Relaxed structures: VWCrN3

The amount of C in VWCrN3 was varied, by putting it in place of one N atom (next to 3 Cr and 3 W) in cells of 24 and 12 atoms. In each cell the atoms and the lattice relaxed.

VWCrN3 (P3m1), relaxed in LDA (GPAW):
{"group": "P3m1", "cell": {"a": 2.745, "c": 7.947}, "sites": [["Cr", "1a", 0, 0, 0.1606], ["N", "1c", "2/3", "1/3", 0.0016], ["N", "1c", "2/3", "1/3", 0.3246], ["N", "1c", "2/3", "1/3", 0.6731], ["V", "1a", 0, 0, 0.8419], ["W", "1a", 0, 0, 0.4983]]}

VWCrN3 (P3m1), relaxed in r2SCAN+rVV10 (VASP):
{"group": "P3m1", "cell": {"a": 2.782, "c": 8.043}, "sites": [["Cr", "1a", 0, 0, 0.1601], ["N", "1c", "2/3", "1/3", 0.0011], ["N", "1c", "2/3", "1/3", 0.3251], ["N", "1c", "2/3", "1/3", 0.6728], ["V", "1a", 0, 0, 0.8425], ["W", "1a", 0, 0, 0.4983]]}

VWCrN3 (P3m1), relaxed in optB88-vdW (CP2K):
{"group": "P3m1", "cell": {"a": 2.799, "c": 8.087}, "sites": [["Cr", "1a", 0, 0, 0.16], ["N", "1c", "2/3", "1/3", 0.0017], ["N", "1c", "2/3", "1/3", 0.3271], ["N", "1c", "2/3", "1/3", 0.6708], ["V", "1a", 0, 0, 0.8422], ["W", "1a", 0, 0, 0.4982]]}

C substituting for N (next to 3 Cr and 3 W) in VWCrN3 (P3m1), 8.33% C, relaxed in r2SCAN (VASP):
{"group": "P3m1", "cell": {"a": 5.584, "c": 8.038}, "sites": [["C", "1a", 0, 0, 0.3212], ["Cr", "1c", "2/3", "1/3", 0.1602], ["Cr", "3d", 0.1661, 0.3323, 0.1613], ["N", "1a", 0, 0, 0.6721], ["N", "1a", 0, 0, 0.9995], ["N", "3d", 0.0009, 0.5005, 0.3259], ["N", "3d", 0.5002, 0.0004, 0.0016], ["N", "3d", 0.5007, 0.0015, 0.6727], ["V", "1c", "2/3", "1/3", 0.8428], ["V", "3d", 0.1664, 0.3329, 0.8425], ["W", "1c", "2/3", "1/3", 0.4985], ["W", "3d", 0.1664, 0.3327, 0.4979]]}

C substituting for N (next to 3 Cr and 3 W) in VWCrN3 (P3m1), 8.33% C, relaxed in PBEsol (VASP):
{"group": "P3m1", "cell": {"a": 5.542, "c": 8.003}, "sites": [["C", "1a", 0, 0, 0.32], ["Cr", "1c", "2/3", "1/3", 0.1607], ["Cr", "3d", 0.1666, 0.3333, 0.1613], ["N", "1a", 0, 0, 0.0005], ["N", "1a", 0, 0, 0.6735], ["N", "3d", 0.0008, 0.5004, 0.3242], ["N", "3d", 0.5003, 0.0006, 0.0017], ["N", "3d", 0.5007, 0.0014, 0.6742], ["V", "1c", "2/3", "1/3", 0.8421], ["V", "3d", 0.1665, 0.333, 0.842], ["W", "1c", "2/3", "1/3", 0.4986], ["W", "3d", 0.1665, 0.3331, 0.4981]]}

C substituting for N (next to 3 Cr and 3 W) in VWCrN3 (P3m1), 8.33% C, relaxed in optB88-vdW (CP2K):
{"group": "P3m1", "cell": {"a": 5.606, "c": 8.075}, "sites": [["C", "1a", 0, 0, 0.3218], ["Cr", "1c", "2/3", "1/3", 0.1602], ["Cr", "3d", 0.1662, 0.3324, 0.1613], ["N", "1a", 0, 0, 0.0002], ["N", "1a", 0, 0, 0.6705], ["N", "3d", 0.0009, 0.5005, 0.3275], ["N", "3d", 0.5002, 0.0004, 0.0022], ["N", "3d", 0.5007, 0.0015, 0.6712], ["V", "1c", "2/3", "1/3", 0.8423], ["V", "3d", 0.1665, 0.3329, 0.8421], ["W", "1c", "2/3", "1/3", 0.4985], ["W", "3d", 0.1665, 0.333, 0.498]]}

C substituting for N (next to 3 Cr and 3 W) in VWCrN3 (P3m1), 16.7% C, relaxed in r2SCAN (VASP):
12
Lattice="2.7924 0 0 -1.3962 2.4183 0 0 0 16.086" pbc="T T T"
N 1.396 0.806 0.002
Cr 0 0 1.308
C 1.396 0.806 2.583
W 0 0 4.006
N 1.396 0.806 5.427
V 0 0 6.779
N 1.396 0.806 8.056
Cr 0 0 9.33
N 1.396 0.806 10.664
W 0 0 12.051
N 1.396 0.806 13.451
V 0 0 14.816

C substituting for N (next to 3 Cr and 3 W) in VWCrN3 (P3m1), 16.7% C, relaxed in PBEsol (VASP):
12
Lattice="2.772 0 0 -1.386 2.4006 0 0 0 16.0091" pbc="T T T"
N 1.386 0.8 0.01
Cr 0 0 1.296
C 1.386 0.8 2.561
W 0 0 3.99
N 1.386 0.8 5.409
V 0 0 6.744
N 1.386 0.8 8.017
Cr 0 0 9.29
N 1.386 0.8 10.598
W 0 0 11.994
N 1.386 0.8 13.4
V 0 0 14.74

C substituting for N (next to 3 Cr and 3 W) in VWCrN3 (P3m1), 16.7% C, relaxed in LDA (GPAW):
12
Lattice="2.7506 0 0 -1.3753 2.3821 0 0 0 15.8793" pbc="T T T"
N 1.375 0.794 0.01
Cr 0 0 1.284
C 1.375 0.794 2.543
W 0 0 3.959
N 1.375 0.794 5.359
V 0 0 6.689
N 1.375 0.794 7.955
Cr 0 0 9.216
N 1.375 0.794 10.519
W 0 0 11.897
N 1.375 0.794 13.285
V 0 0 14.619

C substituting for N (next to 3 Cr and 3 W) in VWCrN3 (P3m1), 16.7% C, relaxed in r2SCAN+rVV10 (VASP):
12
Lattice="2.787 0 0 -1.3935 2.4136 0 0 0 16.0704" pbc="T T T"
N 1.393 0.805 0.002
Cr 0 0 1.306
C 1.393 0.805 2.579
W 0 0 4.003
N 1.393 0.805 5.425
V 0 0 6.773
N 1.393 0.805 8.049
Cr 0 0 9.322
N 1.393 0.805 10.65
W 0 0 12.039
N 1.393 0.805 13.441
V 0 0 14.8

C substituting for N (next to 3 Cr and 3 W) in VWCrN3 (P3m1), 16.7% C, relaxed in optB88-vdW (CP2K):
12
Lattice="2.8035 0 0 -1.4018 2.4279 0 0 0 16.1568" pbc="T T T"
N 1.402 0.809 0.008
Cr 0 0 1.313
C 1.402 0.809 2.6
W 0 0 4.025
N 1.402 0.809 5.437
V 0 0 6.805
N 1.402 0.809 8.095
Cr 0 0 9.372
N 1.402 0.809 10.724
W 0 0 12.105
N 1.402 0.809 13.5
V 0 0 14.879
